Relaxed structures: Sc2InN3

Films of Sc2InN3 with (010) faces were cut to different thicknesses. Each has the bulk's composition, and bare surfaces. Indices refer to the conventional cell of the ordered crystal (C2/c). On the cubic axes of the simpler crystal in which Sc and In aren't told apart, (010) is of the type {110}. The in-plane lattice was held at the bulk's, and all atoms relaxed.

The (010) surface of Sc2InN3 (C2/c), 4.8 Å film, relaxed in r2SCAN:
12
Lattice="5.5922 0.0014 0 -1.8666 5.2455 0 0 0 16.2104" pbc="T T F"
In 4.194 0.001 6.484
N 2.22 1.389 6.596
Sc 0.465 2.623 6.645
N -1.291 3.857 6.596
Sc 1.398 0 8.108
N -0.467 1.311 8.105
Sc 3.261 2.624 8.103
N 1.396 3.935 8.105
Sc 4.194 0.001 9.566
N 2.439 1.235 9.614
N 4.083 4.013 9.614
In 0.465 2.623 9.727

The (010) surface of Sc2InN3 (C2/c), 4.8 Å film, relaxed in PBEsol:
12
Lattice="5.5668 0 0 -1.8594 5.2179 0 0 0 16.2104" pbc="T T F"
In 4.175 0 6.487
N 2.195 1.392 6.603
N -1.271 3.826 6.603
Sc 0.462 2.609 6.655
Sc 1.392 0 8.108
N -0.465 1.304 8.105
Sc 3.245 2.609 8.102
N 1.389 3.913 8.105
Sc 4.175 0 9.555
N 2.442 1.217 9.607
N 4.049 4.001 9.607
In 0.462 2.609 9.723

The (010) surface of Sc2InN3 (C2/c), 9.6 Å film, relaxed in r2SCAN:
24
Lattice="5.5922 0.0014 0 -1.8666 5.2455 0 0 0 21.0145" pbc="T T F"
In 4.194 0.001 6.557
N 2.259 1.362 6.597
Sc 0.465 2.623 6.628
N -1.329 3.884 6.597
Sc 1.398 0 7.986
N -0.449 1.347 8.027
Sc 3.261 2.624 7.98
N 1.378 3.899 8.027
N 2.366 1.245 9.701
In 0.465 2.623 9.744
N 4.156 4.002 9.701
Sc 4.194 0.001 9.773
Sc 1.398 0 11.241
N -0.431 1.245 11.313
In 3.261 2.624 11.271
N 1.36 4.002 11.313
Sc 4.194 0.001 13.029
N 2.348 1.348 12.988
Sc 0.465 2.623 13.034
N 4.174 3.9 12.988
N 5.055 1.363 14.417
Sc 3.261 2.624 14.387
N 1.467 3.885 14.417
In 1.398 0 14.457

The (010) surface of Sc2InN3 (C2/c), 9.6 Å film, relaxed in PBEsol:
24
Lattice="5.5668 0 0 -1.8594 5.2179 0 0 0 21.0145" pbc="T T F"
In 4.175 0 6.574
N 2.23 1.367 6.615
N -1.306 3.851 6.615
Sc 0.462 2.609 6.651
Sc 1.392 0 8.005
N -0.45 1.335 8.048
Sc 3.245 2.609 7.999
N 1.374 3.882 8.048
N 2.36 1.231 9.695
In 0.462 2.609 9.748
N 4.131 3.987 9.695
Sc 4.175 0 9.769
Sc 1.392 0 11.245
N -0.424 1.231 11.319
In 3.245 2.609 11.267
N 1.348 3.987 11.319
Sc 4.175 0 13.01
N 2.333 1.335 12.967
Sc 0.462 2.609 13.016
N 4.158 3.882 12.967
In 1.392 0 14.441
N 5.013 1.367 14.399
Sc 3.245 2.609 14.363
N 1.477 3.851 14.399

The (010) surface of Sc2InN3 (C2/c), 14.4 Å film, relaxed in r2SCAN:
36
Lattice="5.5922 0.0014 0 -1.8666 5.2455 0 0 0 25.8186" pbc="T T F"
In 4.194 0.001 6.534
N 2.253 1.366 6.583
Sc 0.465 2.623 6.618
N -1.323 3.88 6.583
Sc 1.398 0 7.99
N -0.452 1.34 8.026
Sc 3.261 2.624 7.98
N 1.381 3.906 8.026
Sc 4.194 0.001 9.72
N 2.372 1.251 9.673
In 0.465 2.623 9.721
N 4.15 3.997 9.673
Sc 1.398 0 11.282
N -0.433 1.246 11.331
In 3.261 2.624 11.292
N 1.362 4 11.331
Sc 4.194 0.001 12.909
N 2.329 1.312 12.909
Sc 0.465 2.623 12.909
N -1.4 3.934 12.909
In 1.398 0 14.526
N 5.092 1.378 14.488
Sc 3.261 2.624 14.536
N 1.43 3.87 14.488
In 4.194 0.001 16.098
N 2.287 1.374 16.145
Sc 0.465 2.623 16.098
N -1.357 3.873 16.145
Sc 1.398 0 17.838
N 5.11 1.284 17.793
Sc 3.261 2.624 17.829
N 1.411 3.964 17.793
Sc 4.194 0.001 19.201
N 2.406 1.258 19.236
N 4.116 3.989 19.236
In 0.465 2.623 19.284

The (010) surface of Sc2InN3 (C2/c), 14.4 Å film, relaxed in PBEsol:
36
Lattice="5.5668 0 0 -1.8594 5.2179 0 0 0 25.8186" pbc="T T F"
In 4.175 0 6.563
N 2.225 1.371 6.613
N -1.301 3.847 6.613
Sc 0.462 2.609 6.653
Sc 1.392 0 8.019
Sc 3.245 2.609 8.009
N -0.453 1.33 8.057
N 1.377 3.888 8.057
Sc 4.175 0 9.73
N 2.366 1.235 9.682
In 0.462 2.609 9.739
N 4.125 3.983 9.682
Sc 1.392 0 11.293
N -0.426 1.232 11.346
In 3.245 2.609 11.3
N 1.35 3.986 11.346
Sc 4.175 0 12.909
N 2.319 1.304 12.909
Sc 0.462 2.609 12.91
N -1.395 3.913 12.909
In 1.392 0 14.518
N 5.063 1.377 14.472
Sc 3.245 2.609 14.526
N 1.428 3.841 14.472
In 4.175 0 16.08
N 2.271 1.374 16.137
Sc 0.462 2.609 16.089
N -1.347 3.844 16.137
Sc 1.392 0 17.81
N 5.09 1.279 17.762
Sc 3.245 2.609 17.799
N 1.401 3.938 17.762
Sc 4.175 0 19.166
N 2.413 1.238 19.206
N 4.078 3.98 19.206
In 0.462 2.609 19.255
